Relaxed structures: PtPdNi2Si4

A uniaxial stress strained PtPdNi2Si4 along [010]. Positive strain is tensile. Indices refer to the conventional cell of the ordered crystal (Pm). The atoms and the rest of the lattice relaxed, so that the only stress is the imposed one.

PtPdNi2Si4 (Pm), +0.75% uniaxial strain along [010], relaxed in PBEsol (Quantum ESPRESSO):
{"group": "Pm", "cell": {"a": 5.334, "b": 3.443, "c": 5.776, "beta": 90.05}, "sites": [["Ni", "1a", 0.0077, 0, 0.8048], ["Ni", "1a", 0.5069, 0, 0.6957], ["Pd", "1b", 0.4974, 0.5, 0.3199], ["Pt", "1b", 0.9978, 0.5, 0.1816], ["Si", "1a", 0.1731, 0, 0.4379], ["Si", "1a", 0.6771, 0, 0.0616], ["Si", "1b", 0.3198, 0.5, 0.8946], ["Si", "1b", 0.8203, 0.5, 0.604]]}

PtPdNi2Si4 (Pm), +1.5% uniaxial strain along [010], relaxed in PBEsol (Quantum ESPRESSO):
{"group": "Pm", "cell": {"a": 5.321, "b": 3.469, "c": 5.757, "beta": 90.05}, "sites": [["Ni", "1a", 0.0077, 0, 0.8047], ["Ni", "1a", 0.5069, 0, 0.6958], ["Pd", "1b", 0.4971, 0.5, 0.3202], ["Pt", "1b", 0.9976, 0.5, 0.1813], ["Si", "1a", 0.1729, 0, 0.4364], ["Si", "1a", 0.677, 0, 0.0631], ["Si", "1b", 0.32, 0.5, 0.8931], ["Si", "1b", 0.8207, 0.5, 0.6053]]}

PtPdNi2Si4 (Pm), +2.25% uniaxial strain along [010], relaxed in PBEsol (Quantum ESPRESSO):
{"group": "Pm", "cell": {"a": 5.311, "b": 3.494, "c": 5.737, "beta": 90.05}, "sites": [["Ni", "1a", 0.0078, 0, 0.8047], ["Ni", "1a", 0.5069, 0, 0.696], ["Pd", "1b", 0.4971, 0.5, 0.3205], ["Pt", "1b", 0.9975, 0.5, 0.181], ["Si", "1a", 0.1727, 0, 0.4349], ["Si", "1a", 0.6769, 0, 0.0645], ["Si", "1b", 0.3201, 0.5, 0.8916], ["Si", "1b", 0.821, 0.5, 0.6067]]}

PtPdNi2Si4 (Pm), +2.25% uniaxial strain along [010], other dimensions held, relaxed in PBEsol (Quantum ESPRESSO):
{"group": "Pm", "cell": {"a": 5.345, "b": 3.494, "c": 5.797, "beta": 90.05}, "sites": [["Ni", "1a", 0.0069, 0, 0.8035], ["Ni", "1a", 0.5057, 0, 0.6972], ["Pd", "1b", 0.498, 0.5, 0.3198], ["Pt", "1b", 0.9983, 0.5, 0.1817], ["Si", "1a", 0.1736, 0, 0.4357], ["Si", "1a", 0.6785, 0, 0.0635], ["Si", "1b", 0.3191, 0.5, 0.8937], ["Si", "1b", 0.8198, 0.5, 0.605]]}
